RhCo3 (Imm2)

The starting structure is a calculated one from the Alexandria database (agm003163763).

Method
PBEsol: plane-wave DFT (VASP), gave the structure
HSE06: hybrid DFT (our DFT code), at the PBEsol geometry

Computing times, on virtual CPUs of a shared AMD EPYC server
Method | k-points | One run
PBEsol (VASP) | 14×14×14 | not given
MS-B86bl (VASP) | 14×14×14 | not given
r2SCAN (our DFT code) | 14×14×14 | 1.9 min on 2 CPUs
HSE06 (our DFT code) | 11×11×11 | 3.4 min on 12 CPUs
PBEsol+DMFT (w2dynamics) | 16×16×16 | not given
One run is the wall time to compute the 4-atom cell from scratch, at fixed geometry with those k-points, plus any analysis of its bands, orbitals and charges, which differs between methods. DMFT's k-points and times are for primitive cells, which can have fewer atoms, and one run covers its bands and all the iterations of its loop.

The anisotropy is the energy with the spins across an axis, as a mean over such directions, less that with them along it. Here that axis is the orthorhombic axis of 8.12 Å. It is the spin-orbit part alone, with no dipolar or shape energy, for a perfectly ordered crystal at 0 K, from the magnetic force theorem on a finer k-mesh than the one listed (in the first method, 25×25×25). In tests on 17 metals, PBEsol gave the measured sign for 16, but came within a factor of two for only 10. HSE06 tends to make a metal's bands too wide and its moments too large, so a GGA is often nearer to measurement. Bulk RhCo3 was computed with parallel spins. At its relaxed geometry under PBEsol, the lower of two antiparallel starts ends about 75 meV per magnetic atom higher, and no other order was tried.

Properties
Property | PBEsol | HSE06
Formation energy (eV/atom) | 0.044 | n/a
Spin moment per atom (μB) | 1.38 | 1.69
Volume per atom (Å³) | 11.34 | n/a
Magnetocrystalline anisotropy (positive for an easy axis), in meV/atom | −0.046 | n/a

It has no band gap in PBEsol, and the states at the Fermi level are mainly Co d and Rh d. It has none in HSE06 either. r2SCAN in our DFT code disagrees on the magnetocrystalline anisotropy (positive for an easy axis), giving 0.052 meV/atom. Dynamical mean-field theory (PBEsol+DMFT in w2dynamics; U = 7.3 eV and J = 0.88 eV on Co d; U = 4.5 eV and J = 0.67 eV on Rh d) describes the paramagnet at 600 K. Such results depend on U and J. The paramagnet is a Fermi liquid. It has a mass enhancement of 2.1 and unscreened d moments of up to 0.7 μB.

Stability
At 0 K, PBEsol in our DFT code finds no imaginary vibration at the zone centre. In PBEsol it is unstable against its elements.

Structure
data_RhCo3
_symmetry_space_group_name_H-M 'Imm2'
_symmetry_Int_Tables_number 44
_cell_length_a 2.56
_cell_length_b 8.117
_cell_length_c 4.364
_cell_angle_alpha 90
_cell_angle_beta 90
_cell_angle_gamma 90
loop_
_atom_site_label
_atom_site_fract_x
_atom_site_fract_y
_atom_site_fract_z
Co1 0 0 0.0006
Co2 0 0.2544 0.3385
Rh1 0.5 0 0.495